Relaxed structures: Ge2Si

One point defect at a time was put into Ge2Si: Si vacancy (site 2 of 4); Si vacancy (site 4 of 4); Si-on-Ge antisite (site 3 of 8). The perfect cell has 36 atoms. Its lattice was held, and the atoms relaxed.

A neutral Si vacancy (site 2 of 4) in Ge2Si (P3m1), 36-atom cell, spin-polarized, relaxed in PBE (GPAW):
{"group": "P31m", "cell": {"a": 6.939, "c": 19.578}, "sites": [["Ge", "1a", 0, 0, 0.5989], ["Ge", "2b", "1/3", "2/3", 0.6221], ["Ge", "3c", 0, 0.3212, 0.6608], ["Ge", "3c", 0, 0.3296, 0.7893], ["Ge", "3c", 0, 0.3341, 0.1676], ["Ge", "3c", 0, 0.6655, 0.834], ["Ge", "3c", 0, 0.6659, 0.9627], ["Ge", "3c", 0, 0.6695, 0.3349], ["Ge", "3c", 0, 0.6927, 0.4644], ["Si", "1a", 0, 0, 0.004], ["Si", "1a", 0, 0, 0.126], ["Si", "2b", "1/3", "2/3", 0.0042], ["Si", "2b", "1/3", "2/3", 0.1259], ["Si", "2b", "1/3", "2/3", 0.499], ["Si", "3c", 0, 0.333, 0.2931]]}

A neutral Si vacancy (site 4 of 4) in Ge2Si (P3m1), 36-atom cell, spin-polarized, relaxed in PBE (GPAW):
{"group": "P31m", "cell": {"a": 6.939, "c": 19.578}, "sites": [["Ge", "1a", 0, 0, 0.622], ["Ge", "2b", "1/3", "2/3", 0.6221], ["Ge", "3c", 0, 0.3086, 0.1594], ["Ge", "3c", 0, 0.3338, 0.6668], ["Ge", "3c", 0, 0.3342, 0.795], ["Ge", "3c", 0, 0.6658, 0.4558], ["Ge", "3c", 0, 0.6666, 0.3267], ["Ge", "3c", 0, 0.67, 0.8395], ["Ge", "3c", 0, 0.6749, 0.9683], ["Si", "1a", 0, 0, 0.0209], ["Si", "1a", 0, 0, 0.4967], ["Si", "2b", "1/3", "2/3", 0.0046], ["Si", "2b", "1/3", "2/3", 0.1245], ["Si", "2b", "1/3", "2/3", 0.4971], ["Si", "3c", 0, 0.3299, 0.2848]]}

A neutral Si-on-Ge antisite (site 3 of 8) in Ge2Si (P3m1), 36-atom cell, relaxed in PBE (GPAW):
{"group": "P31m", "cell": {"a": 6.939, "c": 19.578}, "sites": [["Ge", "1a", 0, 0, 0.1652], ["Ge", "1a", 0, 0, 0.6682], ["Ge", "2b", "1/3", "2/3", 0.1654], ["Ge", "2b", "1/3", "2/3", 0.6659], ["Ge", "2b", "1/3", "2/3", 0.7926], ["Ge", "3c", 0, 0.3278, 0.8354], ["Ge", "3c", 0, 0.3326, 0.9629], ["Ge", "3c", 0, 0.3334, 0.3302], ["Ge", "3c", 0, 0.3336, 0.458], ["Ge", "3c", 0, 0.6677, 0.6226], ["Si", "1a", 0, 0, 0.2895], ["Si", "1a", 0, 0, 0.7928], ["Si", "2b", "1/3", "2/3", 0.2896], ["Si", "3c", 0, 0.6663, 0.0037], ["Si", "3c", 0, 0.6664, 0.1243], ["Si", "3c", 0, 0.6673, 0.4986]]}
